Relaxed structures: CdCoCl4

Sheets with different numbers of (100) layers were taken from layered CdCoCl4, stacked as in the bulk. Indices refer to the conventional cell of the ordered crystal (C2/m). On the hexagonal axes of the simpler crystal in which Co and Cd aren't told apart, (100) is of the type {0001}. Each sheet stands free in vacuum, and its atoms and in-plane lattice relaxed.

A sheet of CdCoCl4 (C2/m), 1 layer, spin-polarized, relaxed in rev-vdW-DF2 (VASP):
6
Lattice="3.6534 0 0 0 6.4596 0 0 0 15.8267" pbc="T T F"
Cl 1.827 1.242 6.492
Cl 0 4.185 6.572
Cd 0 0 7.913
Co 1.827 3.23 7.913
Cl 0 2.275 9.255
Cl 1.827 5.218 9.334

A sheet of CdCoCl4 (C2/m), 2 layers, spin-polarized, relaxed in rev-vdW-DF2 (VASP):
12
Lattice="3.6537 0 0 0 6.466 0 0 0 21.5113" pbc="T T F"
Cl 1.827 1.239 6.457
Cl 0 4.192 6.534
Cd 0 0 7.883
Co 1.827 3.232 7.869
Cl 0 2.28 9.21
Cl 1.827 5.217 9.298
Cl 0 0.145 12.214
Cl 1.827 3.082 12.301
Co 0 2.13 13.642
Cd 1.827 5.361 13.628
Cl 1.827 1.17 14.978
Cl 0 4.123 15.054
